SrCaSe3S (Aem2)

SrCaSe3S was derived from SrCaTe4 (P4/nbm) by replacing Te by Se, then replacing 25% of the Se by S in an ordered pattern.

Method
VASP relaxed the cell in r2SCAN, with PBE PAW potentials (S, Ca_sv, Se, Sr_sv), a 450 eV cutoff, Gaussian smearing of 0.02 eV. A copy was also relaxed with the hybrid HSE06 (VASP), PBEsol (VASP) and the machine-learned potential SevenNet-l3i5.

Computing times, on virtual CPUs of a shared Intel Xeon server
Method | k-points | One run
r2SCAN (VASP) | 5×5×4 | not given
PBEsol (VASP) | 5×5×4 | not given
GLLB-SC (GPAW) | 5×5×4 | 4.6 min on 2 CPUs
mBEEF (VASP) | 5×5×4 | not given
HSE06 (VASP) | 3×3×2 | not given
SevenNet-l3i5 | n/a | under 1 s on 1 CPU
One run is the wall time to compute the 12-atom cell from scratch, at fixed geometry with those k-points, plus any analysis of its bands, orbitals and charges, which differs between methods. Semilocal runs correct the energies, forces and stresses of HSE06 (VASP) for a coarse k-mesh, and a single run's time leaves them out.

The formation energy's elemental references include the S8 molecule. The HSE06 k-mesh is coarse, which can put its gap about 0.05 eV off.

Structure
{"space_group": "Aem2 (No. 39)", "abc_angstrom": [7.709, 8.879, 8.875], "angles": [90, 90, 90], "sites": [["Ca", "4b", 0.5, 0, 0.0034], ["Sr", "4a", 0, 0, 0.0036], ["S", "4c", 0.2622, 0.25, 0.1176], ["Se", "4c", 0.2613, 0.25, 0.3733], ["Se", "8d", 0.7375, 0.1155, 0.251]]}

Sr has 2 S at 3.17 and 6 Se at 3.16 to 3.21 Å; Ca has 2 S at 3.05 and 6 Se at 3.04 to 3.11 Å.

Stability
At 0 K, PBEsol finds a vibration that is very soft or unstable. Its r2SCAN energy of mixing from SrCaSe4 and SrCaS4 in the P4/nbm structure is +13 meV/atom.

Properties
Property | r2SCAN | HSE06 | PBEsol | SevenNet-l3i5
Band gap (eV) | 0.95 | 1.53 | 0.45 | n/a
Formation energy (eV/atom) | −1.532 | −1.449 | −1.354 | −1.322
Volume per atom (Å³) | 25.31 | 25.23 | 24.30 | 25.41
Bulk modulus (GPa) | 50 | n/a | 51 | 41
Harmonic-mean electron mass (m_e) | 0.422 | n/a | 0.372 | n/a
Harmonic-mean hole mass (m_e) | 0.46 | n/a | 0.42 | n/a

In r2SCAN the gap is indirect; the valence edge is mainly Se p and S p; the conduction edge is mainly Se p.